Relaxed structures: Ca3SnO

In Ca3SnO, a fraction x of the Ca atoms was replaced by Sr. Every composition used one cell of 10 atoms with 6 of these sites, and the atoms and the lattice relaxed.

Ca3SnO (Pm-3m), relaxed in SCAN (VASP):
{"group": "Pm-3m", "cell": {"a": 4.818}, "sites": [["Ca", "3c", 0, 0.5, 0.5], ["O", "1b", 0.5, 0.5, 0.5], ["Sn", "1a", 0, 0, 0]]}

SrCa2SnO (P4/mmm), relaxed in LDA (our DFT code):
{"group": "P4/mmm", "cell": {"a": 4.767, "c": 4.933}, "sites": [["Ca", "2e", 0, 0.5, 0.5], ["O", "1d", 0.5, 0.5, 0.5], ["Sn", "1a", 0, 0, 0], ["Sr", "1c", 0.5, 0.5, 0]]}

SrCa2SnO (P4/mmm), relaxed in vdW-DF2 (VASP):
{"group": "P4/mmm", "cell": {"a": 4.968, "c": 5.148}, "sites": [["Ca", "2e", 0, 0.5, 0.5], ["O", "1d", 0.5, 0.5, 0.5], ["Sn", "1a", 0, 0, 0], ["Sr", "1c", 0.5, 0.5, 0]]}

Sr2CaSnO (P4/mmm), relaxed in LDA (our DFT code):
{"group": "P4/mmm", "cell": {"a": 4.996, "c": 4.79}, "sites": [["Ca", "1c", 0.5, 0.5, 0], ["O", "1d", 0.5, 0.5, 0.5], ["Sn", "1a", 0, 0, 0], ["Sr", "2e", 0, 0.5, 0.5]]}

Sr2CaSnO (P4/mmm), relaxed in vdW-DF2 (VASP):
{"group": "P4/mmm", "cell": {"a": 5.22, "c": 4.995}, "sites": [["Ca", "1c", 0.5, 0.5, 0], ["O", "1d", 0.5, 0.5, 0.5], ["Sn", "1a", 0, 0, 0], ["Sr", "2e", 0, 0.5, 0.5]]}

Sr2CaSnO (P4/mmm), relaxed in SCAN (VASP):
{"group": "P4/mmm", "cell": {"a": 5.109, "c": 4.907}, "sites": [["Ca", "1c", 0.5, 0.5, 0], ["O", "1d", 0.5, 0.5, 0.5], ["Sn", "1a", 0, 0, 0], ["Sr", "2e", 0, 0.5, 0.5]]}

Sr2CaSnO (P4/mmm), relaxed in B1WC (VASP):
{"group": "P4/mmm", "cell": {"a": 5.063, "c": 4.871}, "sites": [["Ca", "1c", 0.5, 0.5, 0], ["O", "1d", 0.5, 0.5, 0.5], ["Sn", "1a", 0, 0, 0], ["Sr", "2e", 0, 0.5, 0.5]]}

Sr5CaSn2O2 (I4/mmm), relaxed in PBEsol (VASP):
{"group": "I4/mmm", "cell": {"a": 7.191, "c": 9.956}, "sites": [["Ca", "2b", 0, 0, 0.5], ["O", "4e", 0, 0, 0.2584], ["Sn", "4c", 0, 0.5, 0], ["Sr", "2a", 0, 0, 0], ["Sr", "8f", 0.25, 0.25, 0.25]]}

Sr5CaSn2O2 (I4/mmm), relaxed in LDA (our DFT code):
{"group": "I4/mmm", "cell": {"a": 7.085, "c": 9.808}, "sites": [["Ca", "2b", 0, 0, 0.5], ["O", "4e", 0, 0, 0.2586], ["Sn", "4c", 0, 0.5, 0], ["Sr", "2a", 0, 0, 0], ["Sr", "8f", 0.25, 0.25, 0.25]]}

Sr5CaSn2O2 (I4/mmm), relaxed in vdW-DF2 (VASP):
{"group": "I4/mmm", "cell": {"a": 7.406, "c": 10.235}, "sites": [["Ca", "2b", 0, 0, 0.5], ["O", "4e", 0, 0, 0.2588], ["Sn", "4c", 0, 0.5, 0], ["Sr", "2a", 0, 0, 0], ["Sr", "8f", 0.25, 0.25, 0.25]]}

Sr5CaSn2O2 (I4/mmm), relaxed in HSE06 (our DFT code):
{"group": "I4/mmm", "cell": {"a": 7.252, "c": 10.061}, "sites": [["Ca", "2b", 0, 0, 0.5], ["O", "4e", 0, 0, 0.258], ["Sn", "4c", 0, 0.5, 0], ["Sr", "2a", 0, 0, 0], ["Sr", "8f", 0.25, 0.25, 0.25]]}

Sr3SnO (Pm-3m), relaxed in B1WC (VASP):
{"group": "Pm-3m", "cell": {"a": 5.093}, "sites": [["O", "1b", 0.5, 0.5, 0.5], ["Sn", "1a", 0, 0, 0], ["Sr", "3c", 0, 0.5, 0.5]]}
